Relaxed structures: TiRhCuSn

In TiRhCuSn, every Cu atom was replaced by Ag or Au. Each began in the structure of TiRhCuSn, and the atoms and the lattice relaxed within its symmetry.

TiRhCuSn (F-43m), relaxed in PBEsol (our DFT code):
{"group": "F-43m", "cell": {"a": 6.228}, "sites": [["Cu", "4d", 0.25, 0.25, 0.75], ["Rh", "4c", 0.25, 0.25, 0.25], ["Sn", "4b", 0, 0, 0.5], ["Ti", "4a", 0, 0, 0]]}

TiRhCuSn (F-43m), relaxed in LDA (VASP):
{"group": "F-43m", "cell": {"a": 6.178}, "sites": [["Cu", "4d", 0.25, 0.25, 0.75], ["Rh", "4c", 0.25, 0.25, 0.25], ["Sn", "4b", 0, 0, 0.5], ["Ti", "4a", 0, 0, 0]]}

TiRhCuSn (F-43m), relaxed in LAK (VASP):
{"group": "F-43m", "cell": {"a": 6.347}, "sites": [["Cu", "4d", 0.25, 0.25, 0.75], ["Rh", "4c", 0.25, 0.25, 0.25], ["Sn", "4b", 0, 0, 0.5], ["Ti", "4a", 0, 0, 0]]}

TiRhCuSn (F-43m), relaxed in HSE06 (our DFT code):
{"group": "F-43m", "cell": {"a": 6.252}, "sites": [["Cu", "4d", 0.25, 0.25, 0.75], ["Rh", "4c", 0.25, 0.25, 0.25], ["Sn", "4b", 0, 0, 0.5], ["Ti", "4a", 0, 0, 0]]}

TiRhCuSn (F-43m), relaxed in HISS (our DFT code):
{"group": "F-43m", "cell": {"a": 6.228}, "sites": [["Cu", "4d", 0.25, 0.25, 0.75], ["Rh", "4c", 0.25, 0.25, 0.25], ["Sn", "4b", 0, 0, 0.5], ["Ti", "4a", 0, 0, 0]]}

TiRhAgSn (F-43m), relaxed in PBEsol (our DFT code):
{"group": "F-43m", "cell": {"a": 6.407}, "sites": [["Ag", "4d", 0.25, 0.25, 0.75], ["Rh", "4c", 0.25, 0.25, 0.25], ["Sn", "4b", 0, 0, 0.5], ["Ti", "4a", 0, 0, 0]]}

TiRhAgSn (F-43m), relaxed in LDA (VASP):
{"group": "F-43m", "cell": {"a": 6.354}, "sites": [["Ag", "4d", 0.25, 0.25, 0.75], ["Rh", "4c", 0.25, 0.25, 0.25], ["Sn", "4b", 0, 0, 0.5], ["Ti", "4a", 0, 0, 0]]}

TiRhAgSn (F-43m), relaxed in LAK (VASP):
{"group": "F-43m", "cell": {"a": 6.554}, "sites": [["Ag", "4d", 0.25, 0.25, 0.75], ["Rh", "4c", 0.25, 0.25, 0.25], ["Sn", "4b", 0, 0, 0.5], ["Ti", "4a", 0, 0, 0]]}

TiRhAgSn (F-43m), relaxed in HSE06 (our DFT code):
{"group": "F-43m", "cell": {"a": 6.431}, "sites": [["Ag", "4d", 0.25, 0.25, 0.75], ["Rh", "4c", 0.25, 0.25, 0.25], ["Sn", "4b", 0, 0, 0.5], ["Ti", "4a", 0, 0, 0]]}

TiRhAgSn (F-43m), relaxed in HISS (our DFT code):
{"group": "F-43m", "cell": {"a": 6.408}, "sites": [["Ag", "4d", 0.25, 0.25, 0.75], ["Rh", "4c", 0.25, 0.25, 0.25], ["Sn", "4b", 0, 0, 0.5], ["Ti", "4a", 0, 0, 0]]}

TiRhAuSn (F-43m), unstable to distortion according to a learned potential, relaxed in PBEsol (our DFT code):
{"group": "F-43m", "cell": {"a": 6.437}, "sites": [["Au", "4d", 0.25, 0.25, 0.75], ["Rh", "4c", 0.25, 0.25, 0.25], ["Sn", "4b", 0, 0, 0.5], ["Ti", "4a", 0, 0, 0]]}

TiRhAuSn (F-43m), unstable to distortion according to a learned potential, relaxed in LDA (VASP):
{"group": "F-43m", "cell": {"a": 6.391}, "sites": [["Au", "4d", 0.25, 0.25, 0.75], ["Rh", "4c", 0.25, 0.25, 0.25], ["Sn", "4b", 0, 0, 0.5], ["Ti", "4a", 0, 0, 0]]}

TiRhAuSn (F-43m), unstable to distortion according to a learned potential, relaxed in LAK (VASP):
{"group": "F-43m", "cell": {"a": 6.565}, "sites": [["Au", "4d", 0.25, 0.25, 0.75], ["Rh", "4c", 0.25, 0.25, 0.25], ["Sn", "4b", 0, 0, 0.5], ["Ti", "4a", 0, 0, 0]]}

TiRhAuSn (F-43m), unstable to distortion according to a learned potential, relaxed in HSE06 (our DFT code):
{"group": "F-43m", "cell": {"a": 6.456}, "sites": [["Au", "4d", 0.25, 0.25, 0.75], ["Rh", "4c", 0.25, 0.25, 0.25], ["Sn", "4b", 0, 0, 0.5], ["Ti", "4a", 0, 0, 0]]}

TiRhAuSn (F-43m), unstable to distortion according to a learned potential, relaxed in HISS (our DFT code):
{"group": "F-43m", "cell": {"a": 6.433}, "sites": [["Au", "4d", 0.25, 0.25, 0.75], ["Rh", "4c", 0.25, 0.25, 0.25], ["Sn", "4b", 0, 0, 0.5], ["Ti", "4a", 0, 0, 0]]}

TiRhAuSn (F-43m), held on the lattice of TiRhCuSn, relaxed in r2SCAN (our DFT code):
{"group": "F-43m", "cell": {"a": 6.261}, "sites": [["Au", "4d", 0.25, 0.25, 0.75], ["Rh", "4c", 0.25, 0.25, 0.25], ["Sn", "4b", 0, 0, 0.5], ["Ti", "4a", 0, 0, 0]]}

TiRhAuSn (F-43m), held on the lattice of TiRhCuSn, relaxed in PBEsol (our DFT code):
{"group": "F-43m", "cell": {"a": 6.228}, "sites": [["Au", "4d", 0.25, 0.25, 0.75], ["Rh", "4c", 0.25, 0.25, 0.25], ["Sn", "4b", 0, 0, 0.5], ["Ti", "4a", 0, 0, 0]]}

TiRhAuSn (F-43m), held on the lattice of TiRhCuSn, relaxed in LDA (VASP):
{"group": "F-43m", "cell": {"a": 6.179}, "sites": [["Au", "4d", 0.25, 0.25, 0.75], ["Rh", "4c", 0.25, 0.25, 0.25], ["Sn", "4b", 0, 0, 0.5], ["Ti", "4a", 0, 0, 0]]}

TiRhAuSn (F-43m), held on the lattice of TiRhCuSn, relaxed in LAK (VASP):
{"group": "F-43m", "cell": {"a": 6.347}, "sites": [["Au", "4d", 0.25, 0.25, 0.75], ["Rh", "4c", 0.25, 0.25, 0.25], ["Sn", "4b", 0, 0, 0.5], ["Ti", "4a", 0, 0, 0]]}

TiRhAuSn (F-43m), held on the lattice of TiRhCuSn, relaxed in HSE06 (our DFT code):
{"group": "F-43m", "cell": {"a": 6.252}, "sites": [["Au", "4d", 0.25, 0.25, 0.75], ["Rh", "4c", 0.25, 0.25, 0.25], ["Sn", "4b", 0, 0, 0.5], ["Ti", "4a", 0, 0, 0]]}

TiRhAuSn (F-43m), held on the lattice of TiRhCuSn, relaxed in HISS (our DFT code):
{"group": "F-43m", "cell": {"a": 6.229}, "sites": [["Au", "4d", 0.25, 0.25, 0.75], ["Rh", "4c", 0.25, 0.25, 0.25], ["Sn", "4b", 0, 0, 0.5], ["Ti", "4a", 0, 0, 0]]}
